Relaxed structures: CuGaO2

The amount of Re in CuGaO2 was varied, by putting it in place of one Ga atom in cells of 52, 28 and 16 atoms. In each cell the atoms and the lattice relaxed.

CuGaO2 (R-3m), relaxed in LDA (VASP):
{"group": "R-3m", "cell": {"a": 2.942, "c": 16.977}, "sites": [["Cu", "3a", 0, 0, 0], ["Ga", "3b", 0, 0, 0.5], ["O", "6c", 0, 0, 0.1074]]}

CuGaO2 (R-3m), relaxed in AM05 (SIESTA):
{"group": "R-3m", "cell": {"a": 2.979, "c": 17.205}, "sites": [["Cu", "3a", 0, 0, 0], ["Ga", "3b", 0, 0, 0.5], ["O", "6c", 0, 0, 0.1075]]}

Re substituting for Ga in CuGaO2 (R-3m), 7.69% Re, spin-polarized, relaxed in r2SCAN (our DFT code):
{"group": "R-3", "cell": {"a": 10.776, "c": 17.18}, "sites": [["Cu", "3a", 0, 0, 0], ["Cu", "18f", 0.0257, 0.4367, 0.6667], ["Cu", "18f", 0.0512, 0.8713, 0.3335], ["Ga", "18f", 0.0204, 0.4316, 0.1667], ["Ga", "18f", 0.0505, 0.8716, 0.8336], ["O", "6c", 0, 0, 0.1079], ["O", "18f", 0.0254, 0.4373, 0.5587], ["O", "18f", 0.0258, 0.4363, 0.7747], ["O", "18f", 0.0502, 0.8724, 0.2254], ["O", "18f", 0.0534, 0.8672, 0.4418], ["Re", "3b", 0, 0, 0.5]]}

Re substituting for Ga in CuGaO2 (R-3m), 7.69% Re, spin-polarized, relaxed in PBEsol (our DFT code):
{"group": "R-3", "cell": {"a": 10.795, "c": 17.125}, "sites": [["Cu", "3b", 0, 0, 0.5], ["Cu", "18f", 0.0259, 0.5892, 0.1668], ["Cu", "18f", 0.051, 0.179, 0.8339], ["Ga", "18f", 0.0204, 0.5888, 0.6665], ["Ga", "18f", 0.0506, 0.1789, 0.3335], ["O", "6c", 0, 0, 0.3923], ["O", "18f", 0.0254, 0.5881, 0.0591], ["O", "18f", 0.026, 0.5895, 0.2744], ["O", "18f", 0.0503, 0.1778, 0.726], ["O", "18f", 0.053, 0.1849, 0.9419], ["Re", "3a", 0, 0, 0]]}

Re substituting for Ga in CuGaO2 (R-3m), 7.69% Re, spin-polarized, relaxed in r2SCAN+D3(BJ)-ATM (our DFT code):
{"group": "R-3", "cell": {"a": 10.743, "c": 17.158}, "sites": [["Cu", "3b", 0, 0, 0.5], ["Cu", "18f", 0.0257, 0.589, 0.1667], ["Cu", "18f", 0.0513, 0.1802, 0.8335], ["Ga", "18f", 0.0205, 0.5888, 0.6667], ["Ga", "18f", 0.0505, 0.1789, 0.3336], ["O", "6c", 0, 0, 0.3922], ["O", "18f", 0.0254, 0.5881, 0.0588], ["O", "18f", 0.0258, 0.5895, 0.2746], ["O", "18f", 0.0502, 0.1778, 0.7255], ["O", "18f", 0.0535, 0.1865, 0.9417], ["Re", "3a", 0, 0, 0]]}

Re substituting for Ga in CuGaO2 (R-3m), 14.3% Re, spin-polarized, relaxed in r2SCAN (our DFT code):
{"group": "R-3", "cell": {"a": 7.955, "c": 17.134}, "sites": [["Cu", "3b", 0, 0, 0.5], ["Cu", "18f", 0.0487, 0.2418, 0.1662], ["Ga", "18f", 0.0433, 0.2333, 0.6671], ["O", "6c", 0, 0, 0.3917], ["O", "18f", 0.0461, 0.2374, 0.2743], ["O", "18f", 0.0506, 0.2488, 0.0579], ["Re", "3a", 0, 0, 0]]}

Re substituting for Ga in CuGaO2 (R-3m), 14.3% Re, spin-polarized, relaxed in PBEsol (our DFT code):
{"group": "R-3", "cell": {"a": 7.975, "c": 17.067}, "sites": [["Cu", "3a", 0, 0, 0], ["Cu", "18f", 0.0485, 0.8095, 0.6657], ["Ga", "18f", 0.0429, 0.8101, 0.1672], ["O", "6c", 0, 0, 0.1078], ["O", "18f", 0.0463, 0.8089, 0.7738], ["O", "18f", 0.0503, 0.8041, 0.5576], ["Re", "3b", 0, 0, 0.5]]}

Re substituting for Ga in CuGaO2 (R-3m), 14.3% Re, spin-polarized, relaxed in r2SCAN+D3(BJ)-ATM (our DFT code):
{"group": "R-3", "cell": {"a": 7.93, "c": 17.114}, "sites": [["Cu", "3a", 0, 0, 0], ["Cu", "18f", 0.0487, 0.8067, 0.6662], ["Ga", "18f", 0.0433, 0.81, 0.1671], ["O", "6c", 0, 0, 0.1082], ["O", "18f", 0.046, 0.8086, 0.7743], ["O", "18f", 0.0507, 0.8016, 0.5581], ["Re", "3b", 0, 0, 0.5]]}

Re substituting for Ga in CuGaO2 (R-3m), 25% Re, spin-polarized, relaxed in r2SCAN (our DFT code):
{"group": "R-3m", "cell": {"a": 6.087, "c": 17.075}, "sites": [["Cu", "3b", 0, 0, 0.5], ["Cu", "9d", 0, 0.5, 0.5], ["Ga", "9e", 0, 0.5, 0], ["O", "6c", 0, 0, 0.3923], ["O", "18h", 0.0108, 0.5054, 0.3911], ["Re", "3a", 0, 0, 0]]}

Re substituting for Ga in CuGaO2 (R-3m), 25% Re, spin-polarized, relaxed in PBEsol (our DFT code):
{"group": "R-3m", "cell": {"a": 6.098, "c": 16.998}, "sites": [["Cu", "3b", 0, 0, 0.5], ["Cu", "9d", 0, 0.5, 0.5], ["Ga", "9e", 0, 0.5, 0], ["O", "6c", 0, 0, 0.3925], ["O", "18h", 0.0077, 0.5038, 0.3912], ["Re", "3a", 0, 0, 0]]}

Re substituting for Ga in CuGaO2 (R-3m), 25% Re, spin-polarized, relaxed in LDA (VASP):
{"group": "R-3m", "cell": {"a": 6.048, "c": 16.821}, "sites": [["Cu", "3b", 0, 0, 0.5], ["Cu", "9d", 0, 0.5, 0.5], ["Ga", "9e", 0, 0.5, 0], ["O", "6c", 0, 0, 0.3927], ["O", "18h", 0.0112, 0.5056, 0.3914], ["Re", "3a", 0, 0, 0]]}

Re substituting for Ga in CuGaO2 (R-3m), 25% Re, spin-polarized, relaxed in r2SCAN+D3(BJ)-ATM (our DFT code):
{"group": "R-3m", "cell": {"a": 6.068, "c": 17.058}, "sites": [["Cu", "3b", 0, 0, 0.5], ["Cu", "9d", 0, 0.5, 0.5], ["Ga", "9e", 0, 0.5, 0], ["O", "6c", 0, 0, 0.3923], ["O", "18h", 0.0112, 0.5056, 0.3912], ["Re", "3a", 0, 0, 0]]}

Re substituting for Ga in CuGaO2 (R-3m), 25% Re, spin-polarized, relaxed in TM (VASP):
{"group": "R-3m", "cell": {"a": 6.088, "c": 17.273}, "sites": [["Cu", "3b", 0, 0, 0.5], ["Cu", "9d", 0, 0.5, 0.5], ["Ga", "9e", 0, 0.5, 0], ["O", "6c", 0, 0, 0.3924], ["O", "18h", 0.0109, 0.5054, 0.3915], ["Re", "3a", 0, 0, 0]]}

Re substituting for Ga in CuGaO2 (R-3m), 25% Re, spin-polarized, relaxed in HSE06 (our DFT code):
{"group": "R-3m", "cell": {"a": 6.109, "c": 17.076}, "sites": [["Cu", "3b", 0, 0, 0.5], ["Cu", "9d", 0, 0.5, 0.5], ["Ga", "9e", 0, 0.5, 0], ["O", "6c", 0, 0, 0.392], ["O", "18h", 0.0092, 0.5046, 0.3907], ["Re", "3a", 0, 0, 0]]}

Re substituting for Ga in CuGaO2 (R-3m), 25% Re, spin-polarized, relaxed in AM05 (SIESTA):
{"group": "R-3m", "cell": {"a": 6.119, "c": 17.101}, "sites": [["Cu", "3b", 0, 0, 0.5], ["Cu", "9d", 0, 0.5, 0.5], ["Ga", "9e", 0, 0.5, 0], ["O", "6c", 0, 0, 0.3923], ["O", "18h", 0.0056, 0.5028, 0.3911], ["Re", "3a", 0, 0, 0]]}
